Relaxed structures: Ti3Ge

Superlattices of Ti3Ge and Ta3Ge were built with (111) interfaces. Each has n planes of Ti and then n of Ta, and n was varied. Each stands free: its atoms and lattice relaxed, so the two kinds of layer share one in-plane lattice. The two pure crystals are given unstrained, in the same structure.

Ta3Ti3Ge2 (R32), 1 + 1 superlattice, relaxed in PBEsol (VASP):
{"group": "R32", "cell": {"a": 7.143, "c": 8.745}, "sites": [["Ge", "6c", 0, 0, 0.2525], ["Ta", "9d", 0, 0.7533, 0], ["Ti", "9e", 0, 0.2543, 0.5]]}

Ta3Ti3Ge2 (R-3), 2 + 2 superlattice, relaxed in PBEsol (VASP):
{"group": "R-3", "cell": {"a": 7.143, "c": 17.507}, "sites": [["Ge", "3a", 0, 0, 0], ["Ge", "3b", 0, 0, 0.5], ["Ge", "6c", 0, 0, 0.2523], ["Ta", "18f", 0.0042, 0.7534, 0.1247], ["Ti", "18f", 0.0054, 0.2574, 0.3748]]}

Ta3Ge (Pm-3n), relaxed in r2SCAN (VASP):
{"group": "Pm-3n", "cell": {"a": 5.151}, "sites": [["Ge", "2a", 0, 0, 0], ["Ta", "6c", 0, 0.5, 0.25]]}
